Ba2HgGe (Fm-3m)

Ba2HgGe was modelled from Sr2HgGe (Fm-3m) by replacing Sr by Ba.

How was it computed?
The geometry is from r2SCAN (VASP, 520 eV cutoff) under symmetry constraints. Values from PBEsol (Quantum ESPRESSO) follow a separate relaxation.

Computing times, on virtual CPUs of a shared Intel Xeon server
Method | k-points | One run
r2SCAN (VASP) | 8×8×8 | not given
PBEsol (Quantum ESPRESSO) | 8×8×8 | 2.2 min on 1 CPU
MVS (VASP) | 8×8×8 | not given
SCAN (GPAW) | 8×8×8 | not given
HSE06 (VASP) | 8×8×8 | not given
One run is the wall time to compute the 4-atom cell from scratch, at fixed geometry with those k-points, plus any analysis of its bands, orbitals and charges, which differs between methods. HSE06 (VASP) takes its exact exchange from every second k-point along each axis.

The thermal expansion is from quasi-harmonic theory to first order, for the perfect crystal. Against 74 measured crystals, r2SCAN's mean coefficient was typically 10% off, and one time in ten 30% or more. PBEsol's was no worse, at 9% and 21%. The phonons were computed in supercells, with k-meshes of their own and a smearing of 0.3 eV. The learned potential's expansion is only a rough guide: typically 10% off PBEsol's, and at times a third or more. A metal's electrons add a small part, which the learned potential leaves out. The heat capacity is that of harmonic phonons and any free electrons at the static lattice, with the work of expansion. Against 65 measured crystals, the heat capacity in r2SCAN or PBEsol was typically 1.5% off, and one time in ten 5% or more.

What does the calculation predict?
Property | Method and value
Formation energy (eV/atom) | r2SCAN gives −0.644, PBEsol gives −0.571
Volume per atom (Å³) | r2SCAN gives 34.28, PBEsol gives 32.65
Mean linear thermal expansion coefficient at 300 K (10⁻⁶/K) | r2SCAN gives 17.3, PBEsol gives 15.4
Heat capacity at constant pressure at 300 K (J/(K·mol of atoms)) | r2SCAN gives 25.3, PBEsol gives 25.3

It has no band gap in r2SCAN.

What is known of its stability?
At 0 K, r2SCAN finds no imaginary vibration at the zone centre.

Where are the atoms?
The crystal is cubic (Fm-3m). Its primitive cell in POSCAR format:
Ba2HgGe
1.0
0 4.093 4.093
4.093 0 4.093
4.093 4.093 0
Ge Ba Hg
1 2 1
Direct
0.5 0.5 0.5
0.25 0.25 0.25
0.75 0.75 0.75
0 0 0